Relaxed structures: InAlSb2

One point defect at a time was put into InAlSb2: Al vacancy (site 1 of 3); Al interstitial. The perfect cell has 48 atoms. Its lattice was held, and the atoms relaxed.

InAlSb2 (Pm), relaxed in r2SCAN (our DFT code):
{"group": "Pm", "cell": {"a": 7.782, "b": 4.504, "c": 10.999, "beta": 90.03}, "sites": [["Al", "1a", 0.3385, 0, 0.6725], ["Al", "1a", 0.6624, 0, 0.3278], ["Al", "1b", 0.5002, 0.5, 0.0002], ["In", "1a", 0.9987, 0, 0.9999], ["In", "1b", 0.1714, 0.5, 0.3396], ["In", "1b", 0.8281, 0.5, 0.6605], ["Sb", "1a", 0.01, 0, 0.7432], ["Sb", "1a", 0.3489, 0, 0.4291], ["Sb", "1a", 0.6529, 0, 0.0831], ["Sb", "1b", 0.1793, 0.5, 0.0838], ["Sb", "1b", 0.4901, 0.5, 0.7565], ["Sb", "1b", 0.8195, 0.5, 0.4037]]}

InAlSb2 (Pm), relaxed in PBEsol (our DFT code):
{"group": "Pm", "cell": {"a": 7.737, "b": 4.49, "c": 10.946, "beta": 90.09}, "sites": [["Al", "1a", 0.3384, 0, 0.6726], ["Al", "1a", 0.6628, 0, 0.3277], ["Al", "1b", 0.5006, 0.5, 0.0001], ["In", "1a", 0.9989, 0, 0], ["In", "1b", 0.1717, 0.5, 0.3398], ["In", "1b", 0.8278, 0.5, 0.6605], ["Sb", "1a", 0.0092, 0, 0.7434], ["Sb", "1a", 0.3487, 0, 0.429], ["Sb", "1a", 0.6532, 0, 0.083], ["Sb", "1b", 0.1791, 0.5, 0.084], ["Sb", "1b", 0.4899, 0.5, 0.7563], ["Sb", "1b", 0.8198, 0.5, 0.4038]]}

InAlSb2 (Pm), relaxed in LDA (CP2K):
{"group": "Pm", "cell": {"a": 7.672, "b": 4.45, "c": 10.851, "beta": 90.08}, "sites": [["Al", "1a", 0.3385, 0, 0.6724], ["Al", "1a", 0.6626, 0, 0.3278], ["Al", "1b", 0.5006, 0.5, 0.0001], ["In", "1a", 0.9988, 0, 0], ["In", "1b", 0.1713, 0.5, 0.3396], ["In", "1b", 0.8281, 0.5, 0.6606], ["Sb", "1a", 0.0097, 0, 0.7434], ["Sb", "1a", 0.3486, 0, 0.4289], ["Sb", "1a", 0.653, 0, 0.0831], ["Sb", "1b", 0.1793, 0.5, 0.0838], ["Sb", "1b", 0.4899, 0.5, 0.7564], ["Sb", "1b", 0.8195, 0.5, 0.4038]]}

A neutral Al vacancy (site 1 of 3) in InAlSb2 (Pm), 48-atom cell, relaxed in r2SCAN (our DFT code):
47
Lattice="-7.7824 9.0088 -0.0019 -7.7824 -9.0088 -0.0019 -7.7796 0 10.997" pbc="T T T"
Sb -11.786 2.252 2.52
Sb -3.996 -2.257 2.662
Sb -11.778 -2.248 2.66
Sb -3.976 2.252 2.671
Sb -7.694 -4.507 2.829
Sb -15.477 0.003 2.827
Sb -7.738 0.01 2.798
Sb -7.738 4.495 2.798
Al -12.956 -4.506 3.576
Al -12.91 0.049 3.595
Al -5.173 0.002 3.578
Al -12.91 4.455 3.595
In -9.12 -6.757 3.741
In -9.146 -2.251 3.705
In -9.187 2.252 3.706
In -9.146 6.756 3.705
Sb -12.87 -4.511 6.265
Sb -12.839 0.011 6.29
Sb -5.088 0.007 6.267
Sb -12.839 4.494 6.29
Sb -9.181 -2.258 6.542
Sb -16.963 -2.247 6.54
Sb -16.999 2.252 6.568
Sb -9.126 2.252 6.587
In -14.228 -2.248 7.268
In -14.252 2.252 7.27
In -14.228 6.752 7.268
In -14.161 -6.757 7.411
Al -10.438 -4.487 7.411
Al -18.221 -0.018 7.409
Al -10.385 0.004 7.392
Al -10.385 4.501 7.392
Sb -18.169 -4.544 10.087
Sb -14.194 -2.231 10.087
Sb -10.386 0.04 10.089
Sb -18.466 0.083 10.085
Sb -14.213 2.252 10.089
Sb -18.466 4.421 10.085
Sb -14.194 6.736 10.087
Sb -13.581 -6.757 10.257
In -15.428 -4.616 10.991
Al -19.431 -2.274 10.962
Al -11.649 -2.23 10.964
In -15.747 0.023 10.967
In -23.21 0.112 10.989
Al -11.677 2.252 10.982
In -15.747 4.482 10.967

A neutral Al vacancy (site 1 of 3) in InAlSb2 (Pm), 48-atom cell, relaxed in PBEsol (our DFT code):
47
Lattice="-7.7373 8.9796 -0.006 -7.7373 -8.9796 -0.006 -7.7288 0 10.9399" pbc="T T T"
Sb -11.711 2.245 2.398
Sb -3.98 -2.254 2.646
Sb -11.717 -2.236 2.64
Sb -3.952 2.245 2.658
Sb -7.648 -4.492 2.807
Sb -15.386 0.002 2.801
Sb -7.704 0.01 2.782
Sb -7.704 4.48 2.782
Al -12.881 -4.492 3.553
Al -5.144 0.002 3.559
Al -12.821 0.072 3.553
Al -12.821 4.417 3.553
In -9.063 -6.735 3.718
In -9.099 -2.248 3.685
In -9.152 2.245 3.68
In -9.099 6.738 3.685
Sb -12.797 -4.502 6.237
Sb -12.76 0.017 6.242
Sb -5.06 0.012 6.243
Sb -12.76 4.473 6.242
Sb -9.124 -2.26 6.511
Sb -16.861 -2.23 6.505
Sb -16.901 2.245 6.529
Sb -9.064 2.245 6.551
In -14.136 -2.235 7.221
In -14.167 2.245 7.227
In -14.136 6.725 7.221
Al -10.318 0.002 7.35
Al -10.318 4.488 7.35
In -14.073 -6.735 7.398
Al -10.376 -4.477 7.393
Al -18.114 -0.012 7.387
Sb -18.046 -4.524 10.032
Sb -14.112 -2.224 10.03
Sb -10.309 0.034 10.038
Sb -14.132 2.245 10.036
Sb -14.112 6.714 10.03
Sb -18.391 0.146 10.059
Sb -18.391 4.344 10.059
Sb -13.415 -6.735 10.234
In -15.316 -4.619 10.922
Al -19.304 -2.253 10.894
Al -11.567 -2.237 10.9
In -15.664 0.023 10.905
In -23.053 0.129 10.916
Al -11.598 2.245 10.919
In -15.664 4.467 10.905

A neutral Al vacancy (site 1 of 3) in InAlSb2 (Pm), 48-atom cell, relaxed in LDA (CP2K):
47
Lattice="-7.6715 8.8999 -0.0052 -7.6715 -8.8999 -0.0052 -7.6642 0 10.8454" pbc="T T T"
Sb -11.608 2.225 2.398
Sb -11.613 -2.218 2.619
Sb -3.942 -2.232 2.624
Sb -3.917 2.225 2.636
Sb -7.581 -4.453 2.78
Sb -15.253 0.003 2.775
Sb -7.631 0.008 2.759
Sb -7.631 4.442 2.759
Al -12.768 -4.452 3.528
Al -5.096 0.002 3.533
Al -12.714 0.066 3.525
Al -12.714 4.384 3.525
In -9.064 2.225 3.646
In -8.983 -6.675 3.685
In -9.017 -2.229 3.654
In -9.017 6.679 3.654
Sb -12.688 -4.461 6.187
Sb -12.656 0.015 6.19
Sb -5.016 0.011 6.192
Sb -12.656 4.435 6.19
Sb -16.721 -2.211 6.45
Sb -9.05 -2.239 6.455
Sb -16.759 2.225 6.473
Sb -8.996 2.225 6.489
In -14.021 -2.216 7.162
In -14.049 2.225 7.165
In -14.021 6.666 7.162
In -13.964 -6.675 7.324
Al -10.288 -4.438 7.329
Al -17.96 -0.012 7.324
Al -10.235 0.002 7.285
Al -10.235 4.447 7.285
Sb -17.904 -4.483 9.943
Sb -13.989 -2.206 9.945
Sb -10.232 0.033 9.948
Sb -14.01 2.225 9.949
Sb -13.989 6.656 9.945
Sb -18.222 0.135 9.972
Sb -18.222 4.315 9.972
Sb -13.339 -6.675 10.135
In -15.2 -4.573 10.825
Al -19.14 -2.231 10.803
Al -11.469 -2.219 10.808
In -15.523 0.021 10.813
In -22.871 0.123 10.82
Al -11.502 2.225 10.827
In -15.523 4.429 10.813

A neutral Al interstitial in InAlSb2 (Pm), 48-atom cell, relaxed in r2SCAN (our DFT code):
49
Lattice="-7.7824 9.0088 -0.0019 -7.7824 -9.0088 -0.0019 -7.7796 0 10.997" pbc="T T T"
In -15.5 -0.042 0.006
In -7.717 4.454 0.008
Sb -11.706 -2.298 2.657
Sb -3.969 -2.298 2.66
Sb -11.717 2.202 2.667
Sb -3.935 2.211 2.669
Sb -7.664 -4.558 2.807
Sb -15.435 -0.05 2.823
Sb -7.664 -0.038 2.807
Sb -7.652 4.462 2.825
Al -12.88 -4.538 3.579
Al -12.88 -0.058 3.579
Al -5.116 -0.035 3.583
Al -12.898 4.447 3.581
In -9.084 -6.809 3.704
In -9.074 -2.298 3.69
In -9.084 2.213 3.704
In -9.11 6.711 3.657
Sb -12.798 -4.524 6.275
Sb -12.798 -0.072 6.275
Sb -5.061 -0.013 6.255
Sb -12.843 4.425 6.253
Sb -17.145 -2.298 6.472
Sb -9.097 -2.298 6.524
Sb -16.921 2.154 6.524
Sb -9.138 2.259 6.526
In -14.454 -2.298 7.144
In -14.201 -6.777 7.266
In -14.201 2.181 7.266
In -14.143 6.711 7.255
Al -10.305 -4.594 7.372
Al -18.218 -0.02 7.39
Al -10.305 -0.002 7.372
Al -10.435 4.433 7.392
Al -11.743 -2.298 8.173
Sb -14.182 -2.298 10.031
Sb -14.121 -6.794 10.069
Sb -18.245 -4.549 10.071
Sb -18.245 -0.047 10.071
Sb -10.414 -0.028 10.09
Sb -14.121 2.198 10.069
Sb -18.196 4.441 10.088
Sb -14.121 6.711 10.064
In -15.561 -4.573 10.988
Al -19.421 -2.298 10.981
Al -11.651 -2.298 10.982
In -15.561 -0.024 10.988
Al -19.42 2.194 10.991
Al -11.638 2.218 10.993

A neutral Al interstitial in InAlSb2 (Pm), 48-atom cell, relaxed in PBEsol (our DFT code):
49
Lattice="-7.7373 8.9796 -0.006 -7.7373 -8.9796 -0.006 -7.7288 0 10.9399" pbc="T T T"
Al -3.854 -2.291 -0.001
In -15.414 -0.044 -0.006
In -7.677 4.442 0
Sb -11.638 -2.291 2.641
Sb -3.951 -2.291 2.659
Sb -11.649 2.194 2.652
Sb -3.912 2.204 2.658
Sb -7.625 -4.541 2.787
Sb -15.348 -0.051 2.797
Sb -7.625 -0.041 2.787
Sb -7.611 4.449 2.803
Al -12.803 -4.522 3.56
Al -12.803 -0.059 3.56
Al -5.087 -0.031 3.566
Al -12.825 4.429 3.56
In -9.056 6.689 3.631
In -9.029 -6.788 3.673
In -9.023 -2.291 3.672
In -9.029 2.206 3.673
Sb -12.711 -4.495 6.246
Sb -12.711 -0.086 6.246
Sb -5.037 -0.01 6.226
Sb -12.774 4.408 6.22
Sb -17.066 -2.291 6.424
Sb -9.042 -2.291 6.49
Sb -16.805 2.129 6.474
Sb -9.067 2.269 6.48
In -14.383 -2.291 7.089
In -14.103 -6.741 7.226
In -14.103 2.159 7.226
In -14.057 6.689 7.215
Al -10.219 -4.597 7.325
Al -10.219 0.015 7.325
Al -18.114 -0.02 7.353
Al -10.377 4.418 7.359
Al -11.662 -2.291 8.125
Sb -14.039 -6.772 10.014
Sb -18.133 -4.536 10.021
Sb -14.093 -2.291 9.959
Sb -18.133 -0.045 10.021
Sb -10.352 -0.038 10.03
Sb -14.039 2.191 10.014
Sb -18.089 4.436 10.024
Sb -14.037 6.689 10.007
In -15.461 -4.552 10.924
Al -19.301 -2.291 10.92
In -15.461 -0.03 10.924
Al -19.3 2.193 10.928
Al -11.563 2.205 10.934

A neutral Al interstitial in InAlSb2 (Pm), 48-atom cell, relaxed in LDA (CP2K):
49
Lattice="-7.6715 8.8999 -0.0052 -7.6715 -8.8999 -0.0052 -7.6642 0 10.8454" pbc="T T T"
Al -3.818 -2.27 -0.003
In -15.282 -0.044 -0.005
In -7.611 4.403 0
Sb -11.539 -2.27 2.618
Sb -3.914 -2.27 2.634
Sb -11.551 2.175 2.628
Sb -3.879 2.184 2.634
Sb -7.556 -4.501 2.764
Sb -15.215 -0.05 2.774
Sb -7.556 -0.04 2.764
Sb -7.544 4.409 2.779
Al -12.694 -4.483 3.529
Al -12.694 -0.058 3.529
Al -5.042 -0.032 3.536
Al -12.714 4.391 3.531
In -8.952 -6.727 3.643
In -8.945 -2.27 3.638
In -8.952 2.186 3.643
In -8.976 6.629 3.602
Sb -12.61 -4.464 6.189
Sb -12.61 -0.077 6.189
Sb -4.992 -0.01 6.173
Sb -12.663 4.37 6.167
Sb -16.911 -2.27 6.372
Sb -8.966 -2.27 6.432
Sb -16.67 2.116 6.421
Sb -8.999 2.243 6.427
In -14.251 -2.27 7.038
In -13.991 -6.687 7.164
In -13.991 2.146 7.164
In -13.94 6.629 7.152
Al -10.142 -4.55 7.263
Al -17.958 -0.021 7.286
Al -10.142 0.009 7.263
Al -10.287 4.38 7.292
Al -11.569 -2.27 8.059
Sb -13.918 -6.713 9.928
Sb -17.981 -4.495 9.932
Sb -13.976 -2.27 9.884
Sb -17.981 -0.046 9.932
Sb -10.264 -0.034 9.946
Sb -13.918 2.172 9.928
Sb -17.936 4.393 9.941
Sb -13.916 6.629 9.921
In -15.333 -4.515 10.831
Al -19.137 -2.27 10.827
In -15.333 -0.026 10.831
Al -19.137 2.171 10.835
Al -11.465 2.188 10.84
